Crystal record: GeMo2SnTe6 (R3)

The starting structure is that of GeCrTe3 (R-3), with Cr replaced by Mo and half of the Ge replaced by Sn in one ordered arrangement.

Structure relaxed by rev-vdW-DF2 in the program VASP. Also run on that structure: r2SCAN (VASP).

Computing times, on virtual CPUs of a shared server
Method | k-points | One run
rev-vdW-DF2 (VASP) | 5×5×5 | 12 min on 16 CPUs
r2SCAN (VASP) | 5×5×5 | 14 min on 16 CPUs
One run is the wall time to compute the 10-atom cell from scratch, at fixed geometry with those k-points, plus any analysis of its bands, orbitals and charges, which differs between methods.

The density of states is a broadened average over interpolated bands, and can be 20% or more from the value at the Fermi level itself. The spins were started parallel, and another order may lie lower.

The crystal is trigonal (R3). Its primitive cell in fractional coordinates:
a, b, c = 7.647, 7.647, 7.647 Å; α, β, γ = 56.4°, 56.4°, 56.4°
Ge 0.0318 0.0318 0.0318
Mo 0.6817 0.6817 0.6817
Mo 0.344 0.344 0.344
Sn 0.8745 0.8745 0.8745
Te 0.4308 0.7463 0.1021
Te 0.1021 0.4308 0.7463
Te 0.7463 0.1021 0.4308
Te 0.5374 0.3242 0.9273
Te 0.9273 0.5374 0.3242
Te 0.3242 0.9273 0.5374

Method | Formation energy (eV/atom) | Spin moment per atom (μB) | Volume per atom (Å³) | Density of states at E_F (states/eV per atom)
rev-vdW-DF2 | 0.048 | 0.41 | 28.99 | 0.46
r2SCAN | n/a | 0.44 | n/a | 0.39

It has no band gap in rev-vdW-DF2, and the states at the Fermi level are mainly Mo d and Te p. Local-orbital LDA in the program CP2K disagrees on the density of states at E_F, giving 1.30 states/eV per atom.

In rev-vdW-DF2 it is unstable against its elements.